Relaxed structures: Sr3Ga2As4

In Sr3Ga2As4, one Sr atom in 12 (6-fold site) was replaced by Na, Y or La. All runs used one cell of 36 atoms, in which the atoms and the lattice relaxed.

Sr3Ga2As4 (C2/c), relaxed in r2SCAN+D3(BJ):
{"group": "C2/c", "cell": {"a": 13.472, "b": 10.469, "c": 6.776, "beta": 90.33}, "sites": [["As", "8f", 0.1168, 0.325, 0.4771], ["As", "8f", 0.1563, 0.0849, 0.9284], ["Ga", "8f", 0.2038, 0.1206, 0.583], ["Sr", "4e", 0, 0.1003, 0.25], ["Sr", "8f", 0.123, 0.3727, 0.9657]]}

Na substituting for Sr (6-fold site) in Sr3Ga2As4 (C2/c), 1 in 12, relaxed in r2SCAN:
{"group": "C2", "cell": {"a": 19.03, "b": 10.526, "c": 13.468, "beta": 134.42}, "sites": [["As", "4c", 0.1159, 0.6775, 0.9999], ["As", "4c", 0.1175, 0.3225, 0.2546], ["As", "4c", 0.1177, 0.3256, 0.7544], ["As", "4c", 0.1187, 0.6734, 0.5054], ["As", "4c", 0.1554, 0.9139, 0.3181], ["As", "4c", 0.1562, 0.0831, 0.5696], ["As", "4c", 0.1569, 0.9165, 0.8124], ["As", "4c", 0.1571, 0.0846, 0.0666], ["Ga", "4c", 0.2026, 0.8786, 0.541], ["Ga", "4c", 0.2041, 0.1181, 0.2891], ["Ga", "4c", 0.2047, 0.8814, 0.0348], ["Ga", "4c", 0.2069, 0.1223, 0.7921], ["Na", "2b", 0, 0.9064, 0.5], ["Sr", "2a", 0, 0.9014, 0], ["Sr", "4c", 0.0009, 0.0956, 0.7456], ["Sr", "4c", 0.1194, 0.6343, 0.7525], ["Sr", "4c", 0.1222, 0.3721, 0.011], ["Sr", "4c", 0.1241, 0.6264, 0.2654], ["Sr", "4c", 0.1244, 0.3703, 0.5145]]}

Na substituting for Sr (6-fold site) in Sr3Ga2As4 (C2/c), 1 in 12, relaxed in PBEsol:
{"group": "C2", "cell": {"a": 18.765, "b": 10.45, "c": 13.301, "beta": 134.09}, "sites": [["As", "4c", 0.1136, 0.6773, 0.4981], ["As", "4c", 0.1157, 0.3227, 0.7536], ["As", "4c", 0.1162, 0.3265, 0.2538], ["As", "4c", 0.1171, 0.6727, 0.0044], ["As", "4c", 0.1547, 0.9119, 0.8163], ["As", "4c", 0.1558, 0.085, 0.0683], ["As", "4c", 0.1566, 0.0865, 0.5643], ["As", "4c", 0.1569, 0.915, 0.3099], ["Ga", "4c", 0.2032, 0.8781, 0.0417], ["Ga", "4c", 0.2041, 0.1183, 0.789], ["Ga", "4c", 0.2045, 0.8808, 0.5338], ["Ga", "4c", 0.2079, 0.1238, 0.2934], ["Na", "2a", 0, 0.9047, 0], ["Sr", "2b", 0, 0.9026, 0.5], ["Sr", "4c", 0.001, 0.0949, 0.2452], ["Sr", "4c", 0.1196, 0.6331, 0.2531], ["Sr", "4c", 0.1216, 0.373, 0.5103], ["Sr", "4c", 0.1239, 0.6254, 0.7644], ["Sr", "4c", 0.1242, 0.3713, 0.014]]}

Y substituting for Sr (6-fold site) in Sr3Ga2As4 (C2/c), 1 in 12, relaxed in r2SCAN:
{"group": "C2", "cell": {"a": 19.078, "b": 10.525, "c": 13.441, "beta": 134.53}, "sites": [["As", "4c", 0.082, 0.5458, 0.437], ["As", "4c", 0.0909, 0.042, 0.9345], ["As", "4c", 0.1095, 0.9434, 0.4999], ["As", "4c", 0.1124, 0.4512, 0.9989], ["As", "4c", 0.1351, 0.7992, 0.2532], ["As", "4c", 0.1407, 0.2999, 0.759], ["As", "4c", 0.1556, 0.7095, 0.8048], ["As", "4c", 0.16, 0.2078, 0.3202], ["Ga", "4c", 0.0807, 0.0019, 0.288], ["Ga", "4c", 0.0866, 0.5029, 0.7905], ["Ga", "4c", 0.1658, 0.7448, 0.4641], ["Ga", "4c", 0.1695, 0.2484, 0.9702], ["Sr", "2a", 0, 0.2262, 0], ["Sr", "4c", 0.1054, 0.252, 0.4853], ["Sr", "4c", 0.1069, 0.7527, 0.9827], ["Sr", "4c", 0.1424, 0.4973, 0.2713], ["Sr", "4c", 0.1467, 0.9985, 0.7706], ["Sr", "4c", 0.2481, 0.0239, 0.2504], ["Y", "2b", 0, 0.7318, 0.5]]}

Y substituting for Sr (6-fold site) in Sr3Ga2As4 (C2/c), 1 in 12, relaxed in PBEsol:
{"group": "C2", "cell": {"a": 18.808, "b": 10.449, "c": 13.327, "beta": 134.45}, "sites": [["As", "4c", 0.082, 0.5441, 0.4381], ["As", "4c", 0.092, 0.0403, 0.9364], ["As", "4c", 0.1089, 0.9445, 0.5009], ["As", "4c", 0.1115, 0.4518, 0.0003], ["As", "4c", 0.136, 0.7986, 0.2527], ["As", "4c", 0.1416, 0.299, 0.7585], ["As", "4c", 0.1542, 0.7111, 0.8028], ["As", "4c", 0.1588, 0.2094, 0.3182], ["Ga", "4c", 0.081, 0.0014, 0.2887], ["Ga", "4c", 0.0876, 0.5019, 0.7924], ["Ga", "4c", 0.1652, 0.745, 0.4639], ["Ga", "4c", 0.1696, 0.2491, 0.9705], ["Sr", "2a", 0, 0.2257, 0], ["Sr", "4c", 0.1063, 0.2511, 0.4864], ["Sr", "4c", 0.1073, 0.7519, 0.9832], ["Sr", "4c", 0.1419, 0.4981, 0.2716], ["Sr", "4c", 0.1464, 0.9992, 0.7704], ["Sr", "4c", 0.2484, 0.0244, 0.2509], ["Y", "2b", 0, 0.7325, 0.5]]}

La substituting for Sr (6-fold site) in Sr3Ga2As4 (C2/c), 1 in 12, relaxed in r2SCAN:
{"group": "C2", "cell": {"a": 19.188, "b": 10.55, "c": 13.507, "beta": 134.57}, "sites": [["As", "4c", 0.0864, 0.5426, 0.4344], ["As", "4c", 0.0892, 0.0416, 0.9321], ["As", "4c", 0.1121, 0.4504, 0.9968], ["As", "4c", 0.1126, 0.9468, 0.4998], ["As", "4c", 0.1355, 0.7995, 0.2528], ["As", "4c", 0.1384, 0.3009, 0.7554], ["As", "4c", 0.1606, 0.2083, 0.3187], ["As", "4c", 0.1607, 0.7092, 0.8132], ["Ga", "4c", 0.0825, 0.0031, 0.2881], ["Ga", "4c", 0.0851, 0.5037, 0.7883], ["Ga", "4c", 0.1662, 0.2475, 0.9638], ["Ga", "4c", 0.1672, 0.7456, 0.4637], ["La", "2b", 0, 0.7296, 0.5], ["Sr", "2a", 0, 0.2255, 0], ["Sr", "4c", 0.1057, 0.2516, 0.4836], ["Sr", "4c", 0.106, 0.7526, 0.9814], ["Sr", "4c", 0.1421, 0.4968, 0.2671], ["Sr", "4c", 0.1482, 0.9996, 0.7725], ["Sr", "4c", 0.2474, 0.0226, 0.2488]]}

La substituting for Sr (6-fold site) in Sr3Ga2As4 (C2/c), 1 in 12, relaxed in PBEsol:
{"group": "C2", "cell": {"a": 18.916, "b": 10.472, "c": 13.399, "beta": 134.52}, "sites": [["As", "4c", 0.0873, 0.5407, 0.4361], ["As", "4c", 0.0904, 0.04, 0.934], ["As", "4c", 0.1111, 0.4511, 0.9976], ["As", "4c", 0.1114, 0.9472, 0.5003], ["As", "4c", 0.1362, 0.7989, 0.2521], ["As", "4c", 0.1392, 0.3003, 0.7544], ["As", "4c", 0.1593, 0.21, 0.3167], ["As", "4c", 0.1598, 0.711, 0.8112], ["Ga", "4c", 0.0829, 0.0025, 0.2888], ["Ga", "4c", 0.0856, 0.5033, 0.7889], ["Ga", "4c", 0.1659, 0.2482, 0.9632], ["Ga", "4c", 0.1666, 0.746, 0.4635], ["La", "2b", 0, 0.7288, 0.5], ["Sr", "2a", 0, 0.2252, 0], ["Sr", "4c", 0.1067, 0.2507, 0.4846], ["Sr", "4c", 0.1068, 0.7518, 0.982], ["Sr", "4c", 0.1416, 0.4977, 0.2668], ["Sr", "4c", 0.1473, 0.0004, 0.7716], ["Sr", "4c", 0.2473, 0.023, 0.249]]}

La substituting for Sr (6-fold site) in Sr3Ga2As4 (C2/c), 1 in 12, relaxed in r2SCAN+D3(BJ):
{"group": "C2", "cell": {"a": 19.023, "b": 10.491, "c": 13.437, "beta": 134.59}, "sites": [["As", "4c", 0.087, 0.5418, 0.4347], ["As", "4c", 0.0898, 0.0409, 0.9328], ["As", "4c", 0.112, 0.4506, 0.9974], ["As", "4c", 0.1126, 0.9473, 0.5], ["As", "4c", 0.1356, 0.7993, 0.2523], ["As", "4c", 0.1384, 0.3006, 0.7548], ["As", "4c", 0.16, 0.2091, 0.318], ["As", "4c", 0.1604, 0.7097, 0.8129], ["Ga", "4c", 0.0826, 0.0032, 0.2881], ["Ga", "4c", 0.0851, 0.5037, 0.7885], ["Ga", "4c", 0.1661, 0.2476, 0.9636], ["Ga", "4c", 0.1672, 0.7457, 0.4635], ["La", "2b", 0, 0.7293, 0.5], ["Sr", "2a", 0, 0.2253, 0], ["Sr", "4c", 0.1065, 0.2515, 0.4849], ["Sr", "4c", 0.1067, 0.7523, 0.9827], ["Sr", "4c", 0.1415, 0.4971, 0.2658], ["Sr", "4c", 0.1473, 0.9998, 0.7712], ["Sr", "4c", 0.2475, 0.0227, 0.249]]}
